Relaxed structures: ZrTe2

In ZrTe2, one Zr atom in 9 was replaced by Fe, Ru or Au. All runs used one cell of 27 atoms, in which the atoms and the lattice relaxed.

Fe substituting for Zr in ZrTe2 (P-3m1), 1 in 9, spin-polarized, relaxed in r2SCAN+rVV10:
{"group": "R-3m", "cell": {"a": 11.915, "c": 20.138}, "sites": [["Fe", "3a", 0, 0, 0], ["Te", "18h", 0.1079, 0.2158, 0.9151], ["Te", "18h", 0.111, 0.2219, 0.5784], ["Te", "18h", 0.111, 0.2219, 0.2448], ["Zr", "6c", 0, 0, 0.333], ["Zr", "18f", 0, 0.3326, 0]]}

Fe substituting for Zr in ZrTe2 (P-3m1), 1 in 9, spin-polarized, relaxed in rVV10:
{"group": "R-3m", "cell": {"a": 11.949, "c": 20.218}, "sites": [["Fe", "3a", 0, 0, 0], ["Te", "18h", 0.1048, 0.2096, 0.9153], ["Te", "18h", 0.111, 0.222, 0.5769], ["Te", "18h", 0.1111, 0.2221, 0.2431], ["Zr", "6c", 0, 0, 0.3331], ["Zr", "18f", 0, 0.3327, 0]]}

Ru substituting for Zr in ZrTe2 (P-3m1), 1 in 9, relaxed in r2SCAN+rVV10:
{"group": "R-3m", "cell": {"a": 11.758, "c": 20.33}, "sites": [["Ru", "3a", 0, 0, 0], ["Te", "18h", 0.1045, 0.209, 0.9132], ["Te", "18h", 0.1086, 0.5543, 0.9127], ["Te", "18h", 0.1108, 0.5554, 0.2449], ["Zr", "6c", 0, 0, 0.3318], ["Zr", "18f", 0, 0.3251, 0]]}

Ru substituting for Zr in ZrTe2 (P-3m1), 1 in 9, relaxed in rVV10:
{"group": "R-3m", "cell": {"a": 11.869, "c": 20.326}, "sites": [["Ru", "3a", 0, 0, 0], ["Te", "18h", 0.1052, 0.2103, 0.9113], ["Te", "18h", 0.1088, 0.5544, 0.9116], ["Te", "18h", 0.1107, 0.5554, 0.2435], ["Zr", "6c", 0, 0, 0.3321], ["Zr", "18f", 0, 0.3248, 0]]}

Au substituting for Zr in ZrTe2 (P-3m1), 1 in 9, relaxed in r2SCAN+rVV10:
27
Lattice="-6.0169 -3.3794 6.6944 -0.082 6.9003 6.6941 -6.0095 3.4699 -6.6419" pbc="T T T"
Te -2.21 1.276 -1.967
Te -4.133 4.714 -1.759
Te -6.16 1.225 -1.746
Te -8.06 4.659 -1.734
Te -6 8.07 -1.659
Te -10.156 1.084 -1.473
Zr -6.088 3.522 0.052
Zr -7.947 0.012 0.173
Zr -3.992 6.905 0.162
Te -4.028 2.336 1.718
Te -8.041 2.399 1.848
Te -6.086 5.807 1.843
Te -6.021 1.232 4.9
Te -4.046 4.629 4.906
Te -8.08 4.676 5.03
Zr -8.134 0.12 6.577
Zr -4.14 6.991 6.586
Zr -4.014 0.1 6.695
Zr -6.023 3.485 6.697
Zr -2.01 3.571 6.695
Au -0.179 6.747 6.695
Te -6.1 -1.258 8.222
Te -2.13 5.834 8.408
Te -7.976 2.274 8.496
Te -4.054 2.345 8.482
Te -5.969 5.774 8.508
Te -9.909 5.721 8.714
